Relaxed structures: MnNi6Cd

In MnNi6Cd, a fraction x of the Cd atoms was replaced by Al. Every composition used one cell of 16 atoms with 2 of these sites, and the atoms and the lattice relaxed.

MnNi6Cd (P4/mmm), spin-polarized, relaxed in r2SCAN (VASP):
{"group": "P4/mmm", "cell": {"a": 5.17, "c": 3.565}, "sites": [["Cd", "1c", 0.5, 0.5, 0], ["Mn", "1a", 0, 0, 0], ["Ni", "2f", 0, 0.5, 0], ["Ni", "4k", 0.2396, 0.2396, 0.5]]}

Mn2Ni12AlCd (I4/mmm), spin-polarized, relaxed in PBEsol (VASP):
{"group": "I4/mmm", "cell": {"a": 7.105, "c": 7.096}, "sites": [["Al", "2a", 0, 0, 0], ["Cd", "2b", 0, 0, 0.5], ["Mn", "4c", 0, 0.5, 0], ["Ni", "8h", 0.2445, 0.2445, 0], ["Ni", "16n", 0, 0.2565, 0.2453]]}

MnNi6Al (P4/mmm), spin-polarized, relaxed in r2SCAN (VASP):
{"group": "P4/mmm", "cell": {"a": 5.006, "c": 3.537}, "sites": [["Al", "1c", 0.5, 0.5, 0], ["Mn", "1a", 0, 0, 0], ["Ni", "2f", 0, 0.5, 0], ["Ni", "4k", 0.2511, 0.2511, 0.5]]}

MnNi6Al (P4/mmm), spin-polarized, relaxed in PBEsol (VASP):
{"group": "P4/mmm", "cell": {"a": 4.962, "c": 3.513}, "sites": [["Al", "1c", 0.5, 0.5, 0], ["Mn", "1a", 0, 0, 0], ["Ni", "2f", 0, 0.5, 0], ["Ni", "4k", 0.2484, 0.2484, 0.5]]}
